Relaxed structures: VB2

In VB2, one V atom in 8 was replaced by Cr or Mo. All runs used one cell of 24 atoms, in which the atoms and the lattice relaxed.

VB2 (P6/mmm), relaxed in MS-B86bl (VASP):
{"group": "P6/mmm", "cell": {"a": 2.998, "c": 3.025}, "sites": [["B", "2d", "1/3", "2/3", 0.5], ["V", "1a", 0, 0, 0]]}

VB2 (P6/mmm), relaxed in HSEsol (our DFT code):
{"group": "P6/mmm", "cell": {"a": 2.965, "c": 2.956}, "sites": [["B", "2d", "1/3", "2/3", 0.5], ["V", "1a", 0, 0, 0]]}

Cr substituting for V in VB2 (P6/mmm), 1 in 8, relaxed in r2SCAN (our DFT code):
{"group": "P6/mmm", "cell": {"a": 5.964, "c": 6.006}, "sites": [["B", "4h", "1/3", "2/3", 0.2491], ["B", "12o", 0.1665, 0.3329, 0.2496], ["Cr", "1a", 0, 0, 0], ["V", "1b", 0, 0, 0.5], ["V", "3f", 0, 0.5, 0], ["V", "3g", 0, 0.5, 0.5]]}

Cr substituting for V in VB2 (P6/mmm), 1 in 8, relaxed in PBEsol (Quantum ESPRESSO):
{"group": "P6/mmm", "cell": {"a": 5.955, "c": 5.955}, "sites": [["B", "4h", "1/3", "2/3", 0.249], ["B", "12o", 0.1665, 0.333, 0.2496], ["Cr", "1a", 0, 0, 0], ["V", "1b", 0, 0, 0.5], ["V", "3f", 0, 0.5, 0], ["V", "3g", 0, 0.5, 0.5]]}

Cr substituting for V in VB2 (P6/mmm), 1 in 8, relaxed in MS-B86bl (VASP):
{"group": "P6/mmm", "cell": {"a": 5.988, "c": 6.031}, "sites": [["B", "4h", "1/3", "2/3", 0.249], ["B", "12o", 0.1665, 0.3329, 0.2496], ["Cr", "1a", 0, 0, 0], ["V", "1b", 0, 0, 0.5], ["V", "3f", 0, 0.5, 0], ["V", "3g", 0, 0.5, 0.5]]}

Cr substituting for V in VB2 (P6/mmm), 1 in 8, relaxed in HSEsol (our DFT code):
{"group": "P6/mmm", "cell": {"a": 5.923, "c": 5.891}, "sites": [["B", "4h", "1/3", "2/3", 0.249], ["B", "12o", 0.1665, 0.333, 0.2495], ["Cr", "1a", 0, 0, 0], ["V", "1b", 0, 0, 0.5], ["V", "3f", 0, 0.5, 0], ["V", "3g", 0, 0.5, 0.5]]}

Cr substituting for V in VB2 (P6/mmm), 1 in 8, relaxed in HSE06 (our DFT code):
{"group": "P6/mmm", "cell": {"a": 5.944, "c": 5.939}, "sites": [["B", "4h", "1/3", "2/3", 0.2491], ["B", "12o", 0.1665, 0.333, 0.2495], ["Cr", "1a", 0, 0, 0], ["V", "1b", 0, 0, 0.5], ["V", "3f", 0, 0.5, 0], ["V", "3g", 0, 0.5, 0.5]]}

Mo substituting for V in VB2 (P6/mmm), 1 in 8, relaxed in r2SCAN (our DFT code):
{"group": "P6/mmm", "cell": {"a": 5.996, "c": 6.078}, "sites": [["B", "4h", "1/3", "2/3", 0.25], ["B", "12o", 0.1679, 0.3359, 0.2544], ["Mo", "1a", 0, 0, 0], ["V", "1b", 0, 0, 0.5], ["V", "3f", 0, 0.5, 0], ["V", "3g", 0, 0.5, 0.5]]}

Mo substituting for V in VB2 (P6/mmm), 1 in 8, relaxed in PBEsol (Quantum ESPRESSO):
{"group": "P6/mmm", "cell": {"a": 5.986, "c": 6.026}, "sites": [["B", "4h", "1/3", "2/3", 0.25], ["B", "12o", 0.1679, 0.3358, 0.2545], ["Mo", "1a", 0, 0, 0], ["V", "1b", 0, 0, 0.5], ["V", "3f", 0, 0.5, 0], ["V", "3g", 0, 0.5, 0.5]]}

Mo substituting for V in VB2 (P6/mmm), 1 in 8, relaxed in MS-B86bl (VASP):
{"group": "P6/mmm", "cell": {"a": 6.017, "c": 6.103}, "sites": [["B", "4h", "1/3", "2/3", 0.25], ["B", "12o", 0.1679, 0.3357, 0.2545], ["Mo", "1a", 0, 0, 0], ["V", "1b", 0, 0, 0.5], ["V", "3f", 0, 0.5, 0], ["V", "3g", 0, 0.5, 0.5]]}

Mo substituting for V in VB2 (P6/mmm), 1 in 8, relaxed in HSEsol (our DFT code):
{"group": "P6/mmm", "cell": {"a": 5.956, "c": 5.967}, "sites": [["B", "4h", "1/3", "2/3", 0.2498], ["B", "12o", 0.168, 0.336, 0.2547], ["Mo", "1a", 0, 0, 0], ["V", "1b", 0, 0, 0.5], ["V", "3f", 0, 0.5, 0], ["V", "3g", 0, 0.5, 0.5]]}

Mo substituting for V in VB2 (P6/mmm), 1 in 8, relaxed in HSE06 (our DFT code):
{"group": "P6/mmm", "cell": {"a": 5.977, "c": 6.014}, "sites": [["B", "4h", "1/3", "2/3", 0.2499], ["B", "12o", 0.168, 0.336, 0.2546], ["Mo", "1a", 0, 0, 0], ["V", "1b", 0, 0, 0.5], ["V", "3f", 0, 0.5, 0], ["V", "3g", 0, 0.5, 0.5]]}

Mo substituting for V in VB2 (P6/mmm), 1 in 8, relaxed in LDA (CP2K):
{"group": "P6/mmm", "cell": {"a": 5.935, "c": 5.985}, "sites": [["B", "4h", "1/3", "2/3", 0.25], ["B", "12o", 0.168, 0.336, 0.2547], ["Mo", "1a", 0, 0, 0], ["V", "1b", 0, 0, 0.5], ["V", "3f", 0, 0.5, 0], ["V", "3g", 0, 0.5, 0.5]]}
